Relaxed structures: W7Mo

A uniaxial stress strained W7Mo along [010]. Positive strain is tensile. Indices refer to the conventional cell of the ordered crystal (C2/m). On the cubic axes of the simpler crystal in which Mo and W aren't told apart, [010] is of the type <110>. The atoms and the rest of the lattice relaxed, so that the only stress is the imposed one.

W7Mo (C2/m), relaxed in PBE (GPAW):
{"group": "C2/m", "cell": {"a": 5.507, "b": 8.99, "c": 5.51, "beta": 109.52}, "sites": [["Mo", "2c", 0, 0, 0.5], ["W", "2a", 0, 0, 0], ["W", "2b", 0, 0.5, 0], ["W", "2d", 0, 0.5, 0.5], ["W", "8j", 0.2496, 0.25, 0.7499]]}

W7Mo (C2/m), -1.6% uniaxial strain along [010], relaxed in PBE (GPAW):
{"group": "C2/m", "cell": {"a": 5.535, "b": 8.846, "c": 5.538, "beta": 109.57}, "sites": [["Mo", "2c", 0, 0, 0.5], ["W", "2a", 0, 0, 0], ["W", "2b", 0, 0.5, 0], ["W", "2d", 0, 0.5, 0.5], ["W", "8j", 0.2496, 0.2499, 0.7499]]}

W7Mo (C2/m), -0.8% uniaxial strain along [010], relaxed in PBE (GPAW):
{"group": "C2/m", "cell": {"a": 5.52, "b": 8.918, "c": 5.524, "beta": 109.55}, "sites": [["Mo", "2c", 0, 0, 0.5], ["W", "2a", 0, 0, 0], ["W", "2b", 0, 0.5, 0], ["W", "2d", 0, 0.5, 0.5], ["W", "8j", 0.2496, 0.25, 0.7499]]}

W7Mo (C2/m), +0.8% uniaxial strain along [010], relaxed in PBE (GPAW):
{"group": "C2/m", "cell": {"a": 5.493, "b": 9.062, "c": 5.497, "beta": 109.48}, "sites": [["Mo", "2c", 0, 0, 0.5], ["W", "2a", 0, 0, 0], ["W", "2b", 0, 0.5, 0], ["W", "2d", 0, 0.5, 0.5], ["W", "8j", 0.2497, 0.2501, 0.75]]}

W7Mo (C2/m), +1.6% uniaxial strain along [010], relaxed in PBE (GPAW):
{"group": "C2/m", "cell": {"a": 5.48, "b": 9.133, "c": 5.483, "beta": 109.43}, "sites": [["Mo", "2c", 0, 0, 0.5], ["W", "2a", 0, 0, 0], ["W", "2b", 0, 0.5, 0], ["W", "2d", 0, 0.5, 0.5], ["W", "8j", 0.2497, 0.2501, 0.75]]}

W7Mo (C2/m), +1.6% uniaxial strain along [010], other dimensions held, relaxed in PBE (GPAW):
{"group": "C2/m", "cell": {"a": 5.507, "b": 9.133, "c": 5.51, "beta": 109.52}, "sites": [["Mo", "2c", 0, 0, 0.5], ["W", "2a", 0, 0, 0], ["W", "2b", 0, 0.5, 0], ["W", "2d", 0, 0.5, 0.5], ["W", "8j", 0.2497, 0.2501, 0.75]]}
